Crystal record: Ti2V2SSe7 (P3m1)

This crystal was built from Ti2Mo2SSe7 (P3m1; itself made from MoSe2 by substitution) by replacing Mo by V.

Method
VASP relaxed the cell in r2SCAN+D3(BJ), with PBE PAW potentials (S, Ti_sv, V_sv, Se), a 500 eV cutoff, Gaussian smearing of 0.1 eV. A copy was also relaxed with rev-vdW-DF2 (VASP).

Computing times, on virtual CPUs of a shared Intel Xeon server
Method | k-points | One run
r2SCAN+D3(BJ) (VASP) | 12×12×2 | 5.5 min on 12 CPUs
rev-vdW-DF2 (VASP) | 12×12×2 | 3.6 min on 16 CPUs
HSE06+D3(BJ) (VASP) | 7×7×1 | 53 min on 16 CPUs
One run is the wall time to compute the 12-atom cell from scratch, at fixed geometry with those k-points, plus any analysis of its bands, orbitals and charges, which differs between methods.

r2SCAN+D3(BJ) tends to overstate a metal's moments. The formation energy's elemental references include the S8 molecule. The density of states is a broadened average over interpolated bands, and can be 20% or more from the value at the Fermi level itself. The spins were started parallel, and another order may lie lower. A review of the runs doubts the density of states from r2SCAN+D3(BJ) (VASP), as the average over energy may be far from the value at the Fermi level itself, and can even change the other way.

Structure
data_Ti2V2SSe7
_symmetry_space_group_name_H-M 'P3m1'
_symmetry_Int_Tables_number 156
_cell_length_a 3.388
_cell_length_b 3.388
_cell_length_c 25.255
_cell_angle_alpha 90
_cell_angle_beta 90
_cell_angle_gamma 120
loop_
_atom_site_label
_atom_site_fract_x
_atom_site_fract_y
_atom_site_fract_z
S1 0.3333 0.6667 0.6855
Ti1 0.3333 0.6667 0.3765
Ti2 0.3333 0.6667 0.8718
Se1 0 0 0.4408
Se2 0.3333 0.6667 0.1858
Se3 0 0 0.3123
Se4 0.3333 0.6667 0.0617
Se5 0 0 0.9361
Se6 0 0 0.8077
Se7 0.3333 0.6667 0.5673
V1 0 0 0.1237
V2 0 0 0.6309

Properties
Property | Method and value
Formation energy (eV/atom) | r2SCAN+D3(BJ) gives −1.014, rev-vdW-DF2 gives −0.890
Spin moment per atom (μB) | r2SCAN+D3(BJ) gives 0.16, rev-vdW-DF2 gives 0.14
Volume per atom (Å³) | r2SCAN+D3(BJ) gives 20.93, rev-vdW-DF2 gives 20.64
Density of states within 0.4 eV of E_F (states/eV per atom) | r2SCAN+D3(BJ) gives 0.31, rev-vdW-DF2 gives 0.49

It has no band gap in r2SCAN+D3(BJ), and the states at the Fermi level are mainly Ti d and V d.